Hexagonal Fe6CGe2 from first principles

Fe6CGe2 was built from Fe6BGe2 (P-62m) by replacing B by C.

How was it computed?
We optimised the atoms and lattice with plane-wave PBEsol in our DFT code, keeping the symmetry. We then ran rMGGAC (VASP) on the result. For comparison we relaxed it with the machine-learned potential MACE-MPA-0 and r2SCAN (our DFT code).

Computing times, on virtual CPUs of a shared AMD EPYC server
Method | k-points | One run
PBEsol (our DFT code) | 6×6×10 | 70 s on 1 CPU
r2SCAN (our DFT code) | 6×6×10 | 71 s on 1 CPU
rMGGAC (VASP) | 6×6×10 | not given
HSE06 (our DFT code) | 6×6×10 | 1.7 min on 12 CPUs
MACE-MPA-0 | n/a | under 1 s on 1 CPU
PBEsol+DMFT (w2dynamics) | 18×10×10 | not given
One run is the wall time to compute the 9-atom cell from scratch, at fixed geometry with those k-points, plus any analysis of its bands, orbitals and charges, which differs between methods. DMFT's k-points and times are for primitive cells, which can have fewer atoms, and one run covers its bands and all the iterations of its loop.

The formation energy's elemental references include diamond-cubic C. rMGGAC is the meta-GGA MGGAC with a revised correlation, which also depends on the kinetic energy density. The density of states is a broadened average over interpolated bands, and can be 20% or more from the value at the Fermi level itself. Bulk Fe6CGe2 was computed with parallel spins. At its relaxed geometry under PBEsol, one antiparallel start ends about 65 meV per magnetic atom higher, and no other order was tried.

Where are the atoms?
data_Fe6CGe2
_symmetry_space_group_name_H-M 'P-62m'
_symmetry_Int_Tables_number 189
_cell_length_a 6.218
_cell_length_b 6.218
_cell_length_c 2.886
_cell_angle_alpha 90
_cell_angle_beta 90
_cell_angle_gamma 120
loop_
_atom_site_label
_atom_site_fract_x
_atom_site_fract_y
_atom_site_fract_z
C1 0 0 0.5
Fe1 0 0.7686 0
Fe2 0 0.3807 0.5
Ge1 0.3333 0.6667 0

What does the calculation predict?
Property | PBEsol | MACE-MPA-0 | r2SCAN | rMGGAC
Formation energy (eV/atom) | −0.083 | −0.004 | 0.076 | n/a
Spin moment per atom (μB) | 1.31 | n/a | 1.46 | 1.48
Volume per atom (Å³) | 10.73 | 10.97 | 11.11 | n/a
Bulk modulus (GPa) | 220 | 164 | 190 | n/a
Density of states at E_F (states/eV per atom) | 0.76 | n/a | 0.42 | 0.37
Shear modulus (GPa) | 80 | 69 | 76 | n/a

It has no band gap in PBEsol, and the states at the Fermi level are mainly Fe d. Dynamical mean-field theory (PBEsol+DMFT in w2dynamics; U = 6.6 eV and J = 0.82 eV on Fe d) describes the paramagnet at 600 K. Such results depend on U and J. The paramagnet is a metal whose quasiparticles are damped, so its mass enhancement is rough. It has a mass enhancement of 3.3 and unscreened d moments of up to 1.5 μB.

What is known of its stability?
At 0 K, PBEsol finds no imaginary vibration at the zone centre.